Relaxed structures: InGa5P5As

In InGa5P5As, one P atom in 15 (site 5 of 5) was replaced by Se or Sn. All runs used one cell of 36 atoms, in which the atoms and the lattice relaxed.

InGa5P5As (Cm), relaxed in r2SCAN+D3(BJ):
{"group": "Cm", "cell": {"a": 13.151, "b": 3.895, "c": 11.126, "beta": 115.89}, "sites": [["As", "2a", 0.2443, 0.5, 0.3186], ["Ga", "2a", 0.0841, 0.5, 0.852], ["Ga", "2a", 0.0884, 0, 0.4873], ["Ga", "2a", 0.2357, 0, 0.1825], ["Ga", "2a", 0.2522, 0.5, 0.8062], ["Ga", "2a", 0.4204, 0.5, 0.5307], ["In", "2a", 0.4149, 0, 0.1434], ["P", "2a", 0.0765, 0, 0.973], ["P", "2a", 0.0899, 0.5, 0.3663], ["P", "2a", 0.2588, 0, 0.6863], ["P", "2a", 0.4118, 0, 0.6502], ["P", "2a", 0.423, 0.5, 0.0036]]}

Se substituting for P (site 5 of 5) in InGa5P5As (Cm), 1 in 15, relaxed in r2SCAN:
36
Lattice="-6.6659 -5.8643 0.0101 -6.6659 5.8643 0.0101 4.9098 0 -10.0781" pbc="T T T"
P 3.875 0.012 -10.055
Se -2.85 -1.955 -10.041
P -2.791 1.943 -10.045
In -3.565 3.91 -8.626
In -3.675 -4.012 -8.543
In -3.675 0.103 -8.543
Ga 0.551 -1.955 -8.199
Ga -6.226 0.002 -8.21
Ga 0.44 1.953 -8.22
As -6.728 -1.955 -6.833
As -0.072 -0.005 -6.849
As -6.738 1.96 -6.839
P -2.355 -3.9 -6.371
P -2.355 -0.01 -6.371
P -2.34 3.91 -6.383
Ga -2.987 -1.955 -5.153
Ga -9.642 -0.001 -5.156
Ga -2.976 1.956 -5.166
Ga -5.408 -1.955 -4.712
Ga 1.251 0.006 -4.723
Ga -5.415 1.949 -4.713
P -6.111 -3.9 -3.502
P -6.111 -0.009 -3.502
P -6.15 3.91 -3.522
P -1.684 -1.955 -3.167
P -8.323 -0.004 -3.166
P -1.657 1.958 -3.177
Ga -9.14 -1.955 -2.061
Ga -2.337 0.014 -1.967
Ga -9.003 1.94 -1.957
Ga -4.769 -3.925 -1.498
Ga -4.769 0.016 -1.498
Ga -4.877 3.91 -1.491
P -5.284 -1.955 -0.269
P -12.183 0.009 -0.253
P -5.517 1.946 -0.263

Se substituting for P (site 5 of 5) in InGa5P5As (Cm), 1 in 15, relaxed in PBEsol:
36
Lattice="-6.643 -5.8449 0.0118 -6.643 5.8449 0.0118 4.8955 0 -10.0459" pbc="T T T"
Se -2.82 -1.948 -10.014
P 3.86 0.013 -10.027
P -2.783 1.935 -10.015
In -3.552 3.897 -8.608
In -3.658 -4.001 -8.514
In -3.658 0.105 -8.514
Ga 0.55 -1.948 -8.169
Ga -6.201 -0.003 -8.18
Ga 0.442 1.951 -8.192
As -6.701 -1.948 -6.8
As -0.058 -0.004 -6.819
As -6.701 1.952 -6.808
P -2.346 -3.887 -6.352
P -2.346 -0.01 -6.352
P -2.343 3.897 -6.369
Ga -2.966 1.949 -5.154
Ga -2.977 -1.948 -5.14
Ga -9.609 -0.001 -5.142
Ga -5.385 -1.948 -4.685
Ga 1.255 0.006 -4.697
Ga -5.388 1.942 -4.685
P -6.087 -3.889 -3.484
P -6.087 -0.008 -3.484
P -6.12 3.897 -3.504
P -1.678 -1.948 -3.159
P -8.298 0 -3.158
P -1.655 1.948 -3.17
Ga -9.112 -1.948 -2.066
Ga -2.334 0.01 -1.964
Ga -8.977 1.938 -1.953
Ga -4.756 -3.913 -1.488
Ga -4.756 0.016 -1.488
Ga -4.857 3.897 -1.476
P -5.297 -1.948 -0.261
P -5.493 1.939 -0.26
P -12.136 0.009 -0.248

Se substituting for P (site 5 of 5) in InGa5P5As (Cm), 1 in 15, relaxed in r2SCAN+D3(BJ):
36
Lattice="-6.6371 -5.8322 0.0122 -6.6371 5.8322 0.0122 4.8918 0 -10.0298" pbc="T T T"
Se -2.834 -1.944 -9.989
P 3.861 0.013 -10.008
P -2.776 1.931 -9.996
In -3.55 3.888 -8.583
In -3.659 -3.991 -8.498
In -3.659 0.103 -8.498
Ga 0.549 -1.944 -8.158
Ga -6.197 0.001 -8.169
Ga 0.44 1.943 -8.181
As -6.697 -1.944 -6.796
As -0.068 -0.005 -6.813
As -6.706 1.949 -6.801
P -2.33 3.888 -6.35
P -2.343 -3.878 -6.338
P -2.343 -0.01 -6.338
Ga -2.975 -1.944 -5.126
Ga -9.6 -0.001 -5.126
Ga -2.963 1.945 -5.138
Ga -5.382 -1.944 -4.686
Ga 1.248 0.006 -4.699
Ga -5.389 1.938 -4.687
P -6.082 -3.879 -3.483
P -6.082 -0.009 -3.483
P -6.121 3.888 -3.503
P -1.676 -1.944 -3.15
P -1.648 1.948 -3.161
P -8.285 -0.004 -3.149
Ga -9.1 -1.944 -2.047
Ga -2.328 0.015 -1.957
Ga -8.965 1.93 -1.945
Ga -4.746 -3.905 -1.49
Ga -4.746 0.017 -1.49
Ga -4.853 3.888 -1.482
P -5.261 -1.944 -0.269
P -5.491 1.935 -0.261
P -12.128 0.009 -0.249

Sn substituting for P (site 5 of 5) in InGa5P5As (Cm), 1 in 15, relaxed in r2SCAN:
36
Lattice="-6.6648 -5.8581 0.0141 -6.6648 5.8581 0.0141 4.9149 0 -10.1968" pbc="T T T"
Sn -2.836 -1.953 -10.165
P 3.89 0.006 -10.177
P -2.775 1.947 -10.162
In -3.555 3.905 -8.694
In -3.648 -4.023 -8.577
In -3.648 0.117 -8.577
Ga 0.547 -1.953 -8.302
Ga -6.211 0.034 -8.296
Ga 0.454 1.919 -8.31
As -6.712 -1.953 -6.923
As -0.1 -0.013 -6.922
As -6.765 1.966 -6.908
P -2.318 3.905 -6.453
P -2.361 -3.899 -6.403
P -2.361 -0.006 -6.403
Ga -2.996 -1.953 -5.189
Ga -9.628 -0.004 -5.206
Ga -2.963 1.956 -5.22
Ga -5.422 -1.953 -4.771
Ga 1.242 -0.002 -4.792
Ga -5.422 1.954 -4.778
P -6.169 3.905 -3.566
P -6.114 -3.898 -3.549
P -6.114 -0.007 -3.549
P -1.692 -1.953 -3.193
P -8.318 0.003 -3.23
P -1.654 1.95 -3.244
Ga -9.112 -1.953 -2.123
Ga -2.327 0.035 -1.991
Ga -8.992 1.918 -1.977
Ga -4.856 3.905 -1.559
Ga -4.766 -3.927 -1.523
Ga -4.766 0.021 -1.523
P -5.304 -1.953 -0.278
P -5.514 1.953 -0.259
P -12.178 0 -0.244

Sn substituting for P (site 5 of 5) in InGa5P5As (Cm), 1 in 15, relaxed in PBEsol:
36
Lattice="-6.6477 -5.8334 0.0151 -6.6477 5.8334 0.0151 4.9039 0 -10.1627" pbc="T T T"
Sn -2.833 -1.944 -10.134
P 3.877 0.011 -10.141
P -2.771 1.934 -10.126
In -3.54 3.889 -8.666
In -3.639 -4.008 -8.542
In -3.639 0.119 -8.542
Ga 0.552 -1.944 -8.278
Ga -6.195 0.034 -8.272
Ga 0.452 1.911 -8.287
As -6.687 -1.944 -6.896
As -0.092 -0.014 -6.896
As -6.74 1.959 -6.881
P -2.356 -3.88 -6.381
P -2.356 -0.008 -6.381
P -2.314 3.889 -6.433
Ga -2.989 -1.944 -5.168
Ga -9.602 -0.004 -5.188
Ga -2.954 1.949 -5.203
Ga -5.405 -1.944 -4.751
Ga 1.245 -0.001 -4.772
Ga -5.403 1.946 -4.757
P -6.152 3.889 -3.552
P -6.095 -3.881 -3.533
P -6.095 -0.008 -3.533
P -1.69 -1.944 -3.179
P -8.296 0.003 -3.218
P -1.648 1.941 -3.233
Ga -9.1 -1.944 -2.124
Ga -2.322 0.036 -1.983
Ga -8.97 1.909 -1.968
Ga -4.849 3.889 -1.551
Ga -4.753 -3.911 -1.519
Ga -4.753 0.022 -1.519
P -5.291 -1.944 -0.277
P -5.498 1.943 -0.26
P -12.146 0.001 -0.245

Sn substituting for P (site 5 of 5) in InGa5P5As (Cm), 1 in 15, relaxed in r2SCAN+D3(BJ):
36
Lattice="-6.6366 -5.8244 0.0153 -6.6366 5.8244 0.0153 4.8961 0 -10.1457" pbc="T T T"
Sn -2.823 -1.941 -10.115
P 3.875 0.008 -10.126
P -2.762 1.934 -10.111
In -3.539 3.883 -8.649
In -3.634 -4.001 -8.529
In -3.634 0.118 -8.529
Ga 0.548 -1.941 -8.259
Ga -6.185 0.033 -8.254
Ga 0.452 1.908 -8.269
As -6.68 -1.941 -6.885
As -0.096 -0.013 -6.885
As -6.733 1.955 -6.87
P -2.35 -3.876 -6.369
P -2.35 -0.007 -6.369
P -2.307 3.883 -6.42
Ga -2.984 -1.941 -5.16
Ga -9.589 -0.004 -5.178
Ga -2.952 1.946 -5.193
Ga 1.24 -0.002 -4.767
Ga -5.397 1.943 -4.752
Ga -5.397 -1.941 -4.745
P -6.086 -3.876 -3.529
P -6.086 -0.007 -3.529
P -6.142 3.883 -3.546
P -1.686 -1.941 -3.175
P -8.282 0.003 -3.213
P -1.646 1.938 -3.228
Ga -9.079 -1.941 -2.113
Ga -2.318 0.036 -1.98
Ga -8.955 1.906 -1.965
Ga -4.743 -3.905 -1.516
Ga -4.743 0.022 -1.516
Ga -4.836 3.883 -1.549
P -5.28 -1.941 -0.276
P -5.488 1.941 -0.258
P -12.125 0 -0.242
